Relaxed structures: InGa3Se4

One point defect at a time was put into strained InGa3Se4: Ga vacancy (site 1 of 3); In vacancy; In interstitial. The perfect cell has 32 atoms. Its lattice was held, and the atoms relaxed.

InGa3Se4 (P3m1), under -1% of biaxial strain in the (0001) plane, relaxed in PBE+D3(BJ) (VASP):
{"group": "P3m1", "cell": {"a": 3.795, "c": 16.159}, "sites": [["Ga", "1a", 0, 0, 0.5858], ["Ga", "1b", "1/3", "2/3", 0.0746], ["Ga", "1b", "1/3", "2/3", 0.9234], ["In", "1a", 0, 0, 0.424], ["Se", "1a", 0, 0, 0.1467], ["Se", "1a", 0, 0, 0.851], ["Se", "1c", "2/3", "1/3", 0.3361], ["Se", "1c", "2/3", "1/3", 0.6585]]}

A neutral Ga vacancy (site 1 of 3) in InGa3Se4 (P3m1), under -1% of biaxial strain in the (0001) plane, 32-atom cell, relaxed in PBE+D3(BJ) (VASP):
31
Lattice="3.7946 6.5724 0 -7.5892 0 0 0 0 16.1595" pbc="T T T"
Ga -5.692 1.216 1.075
Ga -3.767 4.471 1.298
Ga -0.027 4.471 1.298
Se -3.497 0.32 1.723
Se -0.297 0.32 1.723
Se 1.898 3.33 2.385
Se -1.897 3.554 2.489
Se -3.792 2.234 5.499
Se -0.002 2.234 5.499
Se -1.897 5.535 5.487
Se 1.898 5.527 5.493
Ga -3.796 0.047 6.678
Ga 0.002 0.047 6.678
Ga -1.897 3.343 6.667
Ga 1.898 3.333 6.668
In -3.793 0.033 9.31
In 0 0.033 9.31
In -1.897 3.34 9.298
In 1.898 3.323 9.297
Se -3.79 2.231 10.723
Se -0.004 2.231 10.723
Se -1.897 5.52 10.748
Se 1.898 5.508 10.731
Se -5.692 3.162 13.738
Se -3.894 6.372 13.935
Se 0.1 6.372 13.935
Se -1.897 2.808 14.229
Ga -5.692 0.931 14.801
Ga -3.801 4.161 15.025
Ga 0.007 4.161 15.025
Ga -1.897 0.703 15.673

A neutral In vacancy in InGa3Se4 (P3m1), under -1% of biaxial strain in the (0001) plane, 32-atom cell, spin-polarized, relaxed in PBE+D3(BJ) (VASP):
{"group": "P3m1", "cell": {"a": 7.589, "c": 16.159}, "sites": [["Ga", "1a", 0, 0, 0.3405], ["Ga", "1c", "2/3", "1/3", 0.0786], ["Ga", "1c", "2/3", "1/3", 0.9276], ["Ga", "3d", 0.0183, 0.5091, 0.4237], ["Ga", "3d", 0.166, 0.332, 0.9273], ["Ga", "3d", 0.1685, 0.3371, 0.0792], ["In", "3d", 0.5016, 0.0031, 0.5867], ["Se", "1a", 0, 0, 0.1532], ["Se", "1a", 0, 0, 0.855], ["Se", "1b", "1/3", "2/3", 0.3384], ["Se", "1b", "1/3", "2/3", 0.6726], ["Se", "3d", 0.2887, 0.1444, 0.6533], ["Se", "3d", 0.3605, 0.1803, 0.3411], ["Se", "3d", 0.5002, 0.0004, 0.8559], ["Se", "3d", 0.5002, 0.0004, 0.1521]]}

A neutral In interstitial in InGa3Se4 (P3m1), under -1% of biaxial strain in the (0001) plane, 32-atom cell, relaxed in PBE+D3(BJ) (VASP):
{"group": "P3m1", "cell": {"a": 7.589, "c": 16.159}, "sites": [["Ga", "1a", 0, 0, 0.056], ["Ga", "1a", 0, 0, 0.9076], ["Ga", "1b", "1/3", "2/3", 0.4415], ["Ga", "3d", 0.0077, 0.5039, 0.9136], ["Ga", "3d", 0.0154, 0.5077, 0.0633], ["Ga", "3d", 0.3422, 0.1711, 0.4242], ["In", "1a", 0, 0, 0.2505], ["In", "1b", "1/3", "2/3", 0.5997], ["In", "3d", 0.3386, 0.1693, 0.5848], ["Se", "1b", "1/3", "2/3", 0.1462], ["Se", "1b", "1/3", "2/3", 0.8377], ["Se", "1c", "2/3", "1/3", 0.3457], ["Se", "1c", "2/3", "1/3", 0.6754], ["Se", "3d", 0.1605, 0.3209, 0.6752], ["Se", "3d", 0.1747, 0.3493, 0.3595], ["Se", "3d", 0.337, 0.1685, 0.1304], ["Se", "3d", 0.3392, 0.1696, 0.844]]}
